BaNbAs2 (R-3m)

This crystal was modelled from BaHfP2 (R-3m) by replacing Hf by Nb, then replacing P by As.

Method
r2SCAN: meta-GGA DFT (our DFT code), gave the structure
HSE06: hybrid DFT (our DFT code), at the r2SCAN geometry
PBEsol: plane-wave DFT (our DFT code), relaxed for itself
RPA@r2SCAN: random-phase approximation (VASP), at the r2SCAN geometry

Computing times, on virtual CPUs of a shared AMD EPYC server
Method | k-points | One run
r2SCAN (our DFT code) | 12×12×12 | 1.7 min on 1 CPU
r2SCAN (GPAW) | 12×12×12 | not given
PBEsol (our DFT code) | 12×12×12 | 45 s on 1 CPU
OFR2 (VASP) | 12×12×12 | not given
HSE06 (our DFT code) | 10×10×10 | 69 s on 8 CPUs
HISS (our DFT code) | 10×10×10 | 61 s on 8 CPUs
RPA@r2SCAN (VASP) | n/a | not given
PBEsol+DMFT (w2dynamics) | 10×10×10 | not given
One run is the wall time to compute the 4-atom cell from scratch, at fixed geometry with those k-points, plus any analysis of its bands, orbitals and charges, which differs between methods. The RPA's time for a cell covers about twenty starts of its program, on the primitive cell and several k-meshes, which count as one run. DMFT's k-points and times are for primitive cells, which can have fewer atoms, and one run covers its bands and all the iterations of its loop.

The RPA's numerical error is about 5 meV per atom in a crystal with a clear gap and 15 in one without, or at times three times that, so it doesn't resolve smaller differences. The Fermi velocity is from interpolated bands, which at times puts it 10 to 20% too low. HSE06 tends to make a metal's bands too wide and its moments too large, so a GGA is often nearer to measurement. The density of states is a broadened average over interpolated bands, and can be 20% or more from the value at the Fermi level itself.

Structure
The crystal is trigonal (R-3m). Its primitive cell in POSCAR format:
BaNbAs2
1.0
3.925 0 0
-1.9625 -3.3991 0
0 2.2661 -7.4065
As Ba Nb
2 1 1
Direct
0.7683 0.5367 0.305
0.2317 0.4633 0.695
0 0 0
0.5 0 0.5

Stability
At 0 K, PBEsol finds no imaginary vibration at the zone centre.

Properties
Property | Method and value
Formation energy (eV/atom) | r2SCAN gives −0.865, PBEsol gives −0.723, RPA@r2SCAN gives −0.784
Volume per atom (Å³) | r2SCAN gives 24.70, PBEsol gives 23.68
Bulk modulus (GPa) | PBEsol gives 79
Density of states at E_F (states/eV per atom) | r2SCAN gives 0.66, HSE06 gives 0.56, PBEsol gives 0.65
Shear modulus (GPa) | PBEsol gives 43
Debye temperature from elasticity (K) | PBEsol gives 292
Highest phonon at Γ (cm⁻¹) | PBEsol gives 241
Mean Fermi velocity (10⁵ m/s) | r2SCAN gives 3.4, HSE06 gives 4.1, PBEsol gives 3.5

It has no band gap in r2SCAN, and the states at the Fermi level are mainly Nb d. It has none in HSE06 or HISS either. Dynamical mean-field theory (PBEsol+DMFT in w2dynamics; U = 3 eV and J = 0.48 eV on Nb d; a static U of 2 eV on As p) describes the paramagnet at 600 K. Such results depend on U and J, and some true Mott insulators stay metals. The paramagnet is a Fermi liquid. It has a mass enhancement of 1.2 and no large unscreened d moment.